Computed properties of Hg4MgTe5 (Imm2)

Hg4MgTe5 was modelled from Hg4ZnTe5 (Imm2; itself made from HgTe by substitution) by replacing Zn by Mg.

The geometry is from LDA (VASP, 450 eV cutoff) under symmetry constraints. Values from the machine-learned potential MACE-MPA-0+D3(BJ) follow a separate relaxation.

Computing times, on virtual CPUs of a shared server
Method | k-points | One run
LDA (VASP) | 5×5×5 | 3.8 min on 1 CPU
MACE-MPA-0+D3(BJ) | n/a | under 1 s on 1 CPU
One run is the wall time to compute the 10-atom cell from scratch, at fixed geometry with those k-points, plus any analysis of its bands, orbitals and charges, which differs between methods.

{"space_group": "Imm2 (No. 44)", "abc_angstrom": [4.573, 22.761, 6.417], "angles": [90, 90, 90], "sites": [["Mg", "2a", 0, 0, 0.0023], ["Te", "4d", 0, 0.0989, 0.7508], ["Te", "4d", 0, 0.2999, 0.7511], ["Te", "2b", 0.5, 0, 0.2431], ["Hg", "4d", 0, 0.4004, 0.9997], ["Hg", "4d", 0, 0.1994, 0.0007]]}

Mg has 4 Te at 2.76 to 2.77 Å; Hg has 4 Te at 2.79 to 2.80 Å.

At 0 K, MACE-MPA-0+D3(BJ) finds no imaginary vibration in a supercell of 40 atoms.

Method | Formation energy (eV/atom) | Volume per atom (Å³) | Bulk modulus (GPa)
LDA | −0.272 | 33.40 | n/a
MACE-MPA-0+D3(BJ) | −0.229 | 34.92 | 39

It has no band gap in LDA.